Tetragonal Ta2Mo3IrAl2 from first principles

Ta2Mo3IrAl2 was built from Ta2Ru3IrAl2 (P4mm; itself made from RuAl by substitution) by replacing Ru by Mo.

We optimised the atoms and lattice with plane-wave r2SCAN in our DFT code, keeping the symmetry. We then ran the hybrid HSE06 (our DFT code) on the result. For comparison we relaxed it with PBEsol (our DFT code) and the machine-learned potential MACE-MPA-0.

Computing times, on virtual CPUs of a shared AMD EPYC server
Method | k-points | One run
r2SCAN (our DFT code) | 13×13×3 | 68 s on 1 CPU
r2SCAN (GPAW) | 13×13×3 | not given
PBEsol (our DFT code) | 13×13×3 | 50 s on 1 CPU
HSE06 (our DFT code) | 11×11×3 | 66 s on 6 CPUs
HISS (our DFT code) | 11×11×3 | 70 s on 6 CPUs
MACE-MPA-0 | n/a | under 1 s on 1 CPU
One run is the wall time to compute the 8-atom cell from scratch, at fixed geometry with those k-points, plus any analysis of its bands, orbitals and charges, which differs between methods.

HSE06 tends to make a metal's bands too wide and its moments too large, so a GGA is often nearer to measurement. The density of states is a broadened average over interpolated bands, and can be 20% or more from the value at the Fermi level itself.

The crystal is tetragonal (P4mm). Its primitive cell in fractional coordinates:
a, b, c = 3.28, 3.28, 11.741 Å; α, β, γ = 90°, 90°, 90°
Al 0 0 0.0005
Al 0 0 0.5007
Mo 0.5 0.5 0.1146
Mo 0.5 0.5 0.6239
Mo 0.5 0.5 0.8845
Ta 0 0 0.2487
Ta 0 0 0.7511
Ir 0.5 0.5 0.376

Formation energy (eV/atom): r2SCAN gives −0.260, PBEsol gives −0.218, MACE-MPA-0 gives −0.253
Volume per atom (Å³): r2SCAN gives 15.79, PBEsol gives 15.55, MACE-MPA-0 gives 15.63
Bulk modulus (GPa): PBEsol gives 223, MACE-MPA-0 gives 198
Density of states at E_F (states/eV per atom): r2SCAN gives 0.67, HSE06 gives 0.50, PBEsol gives 0.78
Shear modulus (GPa): PBEsol gives 69, MACE-MPA-0 gives 59
Debye temperature from elasticity (K): PBEsol gives 323, MACE-MPA-0 gives 300
Highest phonon at Γ (cm⁻¹): PBEsol gives 341, MACE-MPA-0 gives 269

It has no band gap in r2SCAN. It has none in HSE06 or HISS either.

At 0 K, PBEsol finds an imaginary vibration in a supercell of 256 atoms, which may only come from too few k-points.